Relaxed structures: ZrC

The outermost plane of Zr on both faces of a (001) film of ZrC was replaced by Ti, Hf or Ta. The film has 8 atoms in its cell. They relaxed, at the in-plane lattice that an earlier step gave it.

A (001) film of ZrC, about 9 Å thick, relaxed in PBE (GPAW):
8
Lattice="3.3243 0 0 0 3.3243 0 0 0 20.0659" pbc="T T F"
C 0 0 6.519
Zr 1.662 1.662 6.596
C 1.662 1.662 8.848
Zr 0 0 8.874
C 0 0 11.218
Zr 1.662 1.662 11.192
Zr 0 0 13.47
C 1.662 1.662 13.546

A (001) film of ZrC, about 9 Å thick, with Ti for the outermost Zr, relaxed in PBE (GPAW):
8
Lattice="3.3243 0 0 0 3.3243 0 0 0 20.0299" pbc="T T F"
C 0 0 6.591
Ti 1.662 1.662 6.73
C 1.662 1.662 8.815
Zr 0 0 8.853
C 0 0 11.215
Zr 1.662 1.662 11.177
Ti 0 0 13.3
C 1.662 1.662 13.438

A (001) film of ZrC, about 9 Å thick, with Hf for the outermost Zr, relaxed in PBE (GPAW):
8
Lattice="3.3243 0 0 0 3.3243 0 0 0 20.0299" pbc="T T F"
C 0 0 6.495
Hf 1.662 1.662 6.595
C 1.662 1.662 8.83
Zr 0 0 8.86
C 0 0 11.199
Zr 1.662 1.662 11.17
Hf 0 0 13.435
C 1.662 1.662 13.535

A (001) film of ZrC, about 9 Å thick, with Ta for the outermost Zr, relaxed in PBE (GPAW):
8
Lattice="3.3243 0 0 0 3.3243 0 0 0 20.0299" pbc="T T F"
C 0 0 6.549
Ta 1.662 1.662 6.72
C 1.662 1.662 8.763
Zr 0 0 8.894
Zr 1.662 1.662 11.136
C 0 0 11.267
Ta 0 0 13.309
C 1.662 1.662 13.481
